Orthorhombic BaCaIn2N2 from first principles

This crystal was derived from SrInN (P4/nmm) by replacing 50% of the Sr by Ba in an ordered pattern, then replacing Sr by Ca.

Method
The geometry is from r2SCAN (500 eV cutoff) under symmetry constraints. Values from the hybrid HSE06 and PBEsol follow a separate relaxation.

Computing times, on virtual CPUs of a shared AMD EPYC server
Method | k-points | One run
r2SCAN | 6×6×6 | 76 s on 1 CPU
PBEsol | 6×6×6 | 58 s on 1 CPU
HSE06 | 6×6×6 | 57 s on 8 CPUs
One run is the wall time to compute the 12-atom cell from scratch, at fixed geometry with those k-points, plus any analysis of its bands, orbitals and charges, which differs between methods.

A machine-learned potential finds that this structure, once disturbed, distorts and gains at least 13 meV per atom. HSE06 tends to make a metal's bands too wide and its moments too large, so a GGA is often nearer to measurement. The density of states is a broadened average over interpolated bands, and can be 20% or more from the value at the Fermi level itself.

Structure
The crystal is orthorhombic (Imma). Its primitive cell in fractional coordinates:
a, b, c = 5.684, 5.428, 9.167 Å; α, β, γ = 107.22°, 108.06°, 90°
N 0.1753 0.1753 0.8506
N 0.6591 0.6591 0.8182
N 0.3247 0.8247 0.1494
N 0.8409 0.3409 0.1818
Ba 0.8208 0.8208 0.1417
Ba 0.6792 0.1792 0.8583
Ca 0.3191 0.3191 0.1381
Ca 0.1809 0.6809 0.8619
In 0.0488 0.0488 0.5975
In 0.5352 0.5352 0.5704
In 0.4512 0.9512 0.4025
In 0.9648 0.4648 0.4296

Stability
At 0 K, r2SCAN finds it unstable, with imaginary vibration at the zone centre (down to 99i cm⁻¹).

Properties
Method | Formation energy (eV/atom) | Volume per atom (Å³) | Density of states within 0.4 eV of E_F (states/eV per atom) | Highest phonon at Γ (cm⁻¹)
r2SCAN | −0.532 | 21.29 | 0.18 | 604
HSE06 | −0.351 | 21.31 | 0.14 | n/a
PBEsol | −0.461 | 20.62 | 0.20 | 589

It has no band gap in r2SCAN, and the states at the Fermi level are mainly N p and In p. It has none in HSE06 either.